Relaxed structures: La5Si3O

One point defect at a time was put into La5Si3O: La vacancy (14-fold site); La vacancy (17-fold site). The perfect cell has 36 atoms. Its lattice was held, and the atoms relaxed.

La5Si3O (Fmmm), relaxed in r2SCAN:
{"group": "Fmmm", "cell": {"a": 11.504, "b": 11.504, "c": 14.247}, "sites": [["La", "8e", 0.25, 0.25, 0], ["La", "16m", 0, 0.1632, 0.3522], ["La", "16n", 0.1631, 0, 0.1478], ["O", "8i", 0, 0, 0.2501], ["Si", "8f", 0.25, 0.25, 0.25], ["Si", "8g", 0.118, 0, 0.5], ["Si", "8h", 0, 0.1181, 0]]}

La5Si3O (Fmmm), relaxed in PBEsol:
{"group": "Fmmm", "cell": {"a": 11.296, "b": 11.296, "c": 14.009}, "sites": [["La", "8e", 0.25, 0.25, 0], ["La", "16m", 0, 0.1666, 0.3507], ["La", "16n", 0.1664, 0, 0.1492], ["O", "8i", 0, 0, 0.2501], ["Si", "8f", 0.25, 0.25, 0.25], ["Si", "8g", 0.1147, 0, 0.5], ["Si", "8h", 0, 0.1149, 0]]}

A neutral La vacancy (14-fold site) in La5Si3O (Fmmm), 36-atom cell, relaxed in r2SCAN:
{"group": "C2/m", "cell": {"a": 11.504, "b": 14.247, "c": 11.504, "beta": 90.0}, "sites": [["La", "2b", 0, 0.5, 0], ["La", "2c", 0, 0, 0.5], ["La", "2d", 0, 0.5, 0.5], ["La", "8j", 0.0822, 0.3505, 0.7485], ["La", "8j", 0.0904, 0.1437, 0.2332], ["La", "8j", 0.2332, 0.1424, 0.9137], ["La", "8j", 0.249, 0.3487, 0.413], ["O", "8j", 0.2482, 0.25, 0.2435], ["Si", "4g", 0, 0.265, 0], ["Si", "4h", 0, 0.2472, 0.5], ["Si", "4i", 0.1365, 0.5, 0.2515], ["Si", "4i", 0.1374, 0, 0.7381], ["Si", "4i", 0.2371, 0.5, 0.8609], ["Si", "4i", 0.2485, 0.5, 0.6339]]}

A neutral La vacancy (14-fold site) in La5Si3O (Fmmm), 36-atom cell, relaxed in PBEsol:
{"group": "C2/m", "cell": {"a": 11.296, "b": 14.009, "c": 11.296, "beta": 90.0}, "sites": [["La", "2b", 0, 0.5, 0], ["La", "2c", 0, 0, 0.5], ["La", "2d", 0, 0.5, 0.5], ["La", "8j", 0.0802, 0.3491, 0.7472], ["La", "8j", 0.0872, 0.1448, 0.2337], ["La", "8j", 0.2335, 0.1438, 0.9162], ["La", "8j", 0.2483, 0.3478, 0.4156], ["O", "8j", 0.2472, 0.2502, 0.2437], ["Si", "4g", 0, 0.2668, 0], ["Si", "4h", 0, 0.2447, 0.5], ["Si", "4i", 0.1372, 0.5, 0.2508], ["Si", "4i", 0.1385, 0, 0.7386], ["Si", "4i", 0.2372, 0.5, 0.8596], ["Si", "4i", 0.2488, 0.5, 0.6349]]}

A neutral La vacancy (17-fold site) in La5Si3O (Fmmm), 36-atom cell, relaxed in r2SCAN:
35
Lattice="-4.0671 4.0671 -7.1233 4.0671 -4.0671 -7.1233 -8.1343 -8.1343 0" pbc="T T T"
La -4.37 -3.87 -13.699
La -5.443 -6.895 -12.156
La -2.629 -1.225 -12.15
Si 0.004 -0.019 -10.728
O -4.063 -8.13 -10.644
Si -3.914 -4.117 -10.588
O -8.34 -4.273 -10.535
La -5.416 -1.349 -9.367
La -6.699 -5.237 -9.306
La -2.692 1.375 -9.252
La -5.418 -9.485 -9.222
La -1.397 -2.821 -9.21
La -2.805 -6.872 -9.14
La -0.015 0.016 -7.483
Si -2.956 -9.374 -7.243
Si -5.307 -7.023 -7.243
Si -3.184 -0.95 -7.159
Si -5.017 0.883 -7.159
Si -9.114 -5.047 -7.105
Si -0.865 -4.932 -7.104
Si -7.159 -3.092 -7.119
Si 0.983 -3.084 -7.12
La -3.87 -4.37 -6.576
La -5.216 -9.283 -5.185
La -6.895 -5.443 -5.033
La -1.225 -2.629 -5.026
La -5.41 -1.343 -5.019
La -2.758 1.309 -5.033
O 0.012 -4.055 -3.576
O -4.078 -0.011 -3.564
Si -0.019 0.004 -3.604
Si -4.117 -3.914 -3.465
La -5.237 -6.699 -2.183
La -2.821 -1.397 -2.087
La 0.016 -0.015 -0.36

A neutral La vacancy (17-fold site) in La5Si3O (Fmmm), 36-atom cell, relaxed in PBEsol:
35
Lattice="-3.9937 3.9937 -7.0043 3.9937 -3.9937 -7.0043 -7.9873 -7.9873 0" pbc="T T T"
La -7.939 -7.984 -13.925
La -5.298 -6.615 -11.952
La -2.617 -1.28 -11.954
Si 0.025 -0.049 -10.588
Si -3.892 -4.011 -10.439
O -8.628 -4.634 -10.064
La -5.309 -9.303 -9.186
La -5.33 -1.337 -9.237
La -2.537 1.456 -9.165
La -2.645 -6.638 -9.13
La -6.648 -5.294 -9.125
La -1.337 -2.674 -9.119
Si -3.088 -8.962 -7.14
Si -4.968 -7.081 -7.14
Si -0.809 -4.802 -7.055
Si 0.948 -3.046 -7.07
Si -3.098 -0.909 -7.09
Si -4.902 0.896 -7.09
Si -7.042 -3.049 -7.046
La -7.984 -7.939 -6.92
Si -8.868 -4.875 -6.934
La -0.309 -7.771 -6.546
La -3.778 -4.303 -6.546
La -5.279 -9.273 -5.059
La -5.305 -1.311 -4.974
La -2.666 1.327 -4.969
La -6.615 -5.298 -4.948
La -1.28 -2.617 -4.949
Si -0.049 0.025 -3.584
O -7.943 -3.95 -3.547
O 0.054 -3.94 -3.53
O -3.993 0 -3.548
Si -4.011 -3.892 -3.435
La -5.294 -6.648 -2.12
La -2.674 -1.337 -2.115
